Trigonal V5Ga2C3 from first principles

The starting structure is a calculated one, made by putting other elements into a structure from the Materials Project or the Crystallography Open Database and relaxing it with the learned potential PET-OMat.

Method
VASP relaxed the cell in r2SCAN, with PBE PAW potentials (C, V_sv, Ga_d), a 520 eV cutoff, Gaussian smearing of 0.1 eV. A copy was also relaxed with the machine-learned potential PET-OMat-S.

Computing times, on virtual CPUs of a shared AMD EPYC server
Method | k-points | One run
r2SCAN (VASP) | 11×11×11 | 3.9 min on 8 CPUs
PET-OMat-S | n/a | under 1 s on 1 CPU
One run is the wall time to compute the 10-atom cell from scratch, at fixed geometry with those k-points, plus any analysis of its bands, orbitals and charges, which differs between methods.

The formation energy's elemental references include diamond-cubic C. The density of states is a broadened average over interpolated bands, and can be 20% or more from the value at the Fermi level itself.

Properties
Formation energy (eV/atom): r2SCAN gives −0.630, PET-OMat-S gives −0.545
Volume per atom (Å³): r2SCAN gives 11.22, PET-OMat-S gives 11.44
Bulk modulus (GPa): PET-OMat-S gives 173
Density of states at E_F (states/eV per atom): r2SCAN gives 0.51

It has no band gap in r2SCAN, and the states at the Fermi level are mainly V d.

Stability
At 0 K, PET-OMat-S finds no imaginary vibration in a supercell of 40 atoms.

Structure
The crystal is trigonal (R-3m). Its primitive cell in fractional coordinates:
a, b, c = 2.919, 2.919, 15.294 Å; α, β, γ = 95.48°, 95.48°, 60°
C 0.5 0.5 0.5
C 0.3604 0.3604 0.0811
C 0.6396 0.6396 0.9189
V 0 0 0
V 0.1909 0.1909 0.5727
V 0.8091 0.8091 0.4273
V 0.2829 0.2829 0.8488
V 0.7171 0.7171 0.1512
Ga 0.0965 0.0965 0.2895
Ga 0.9035 0.9035 0.7105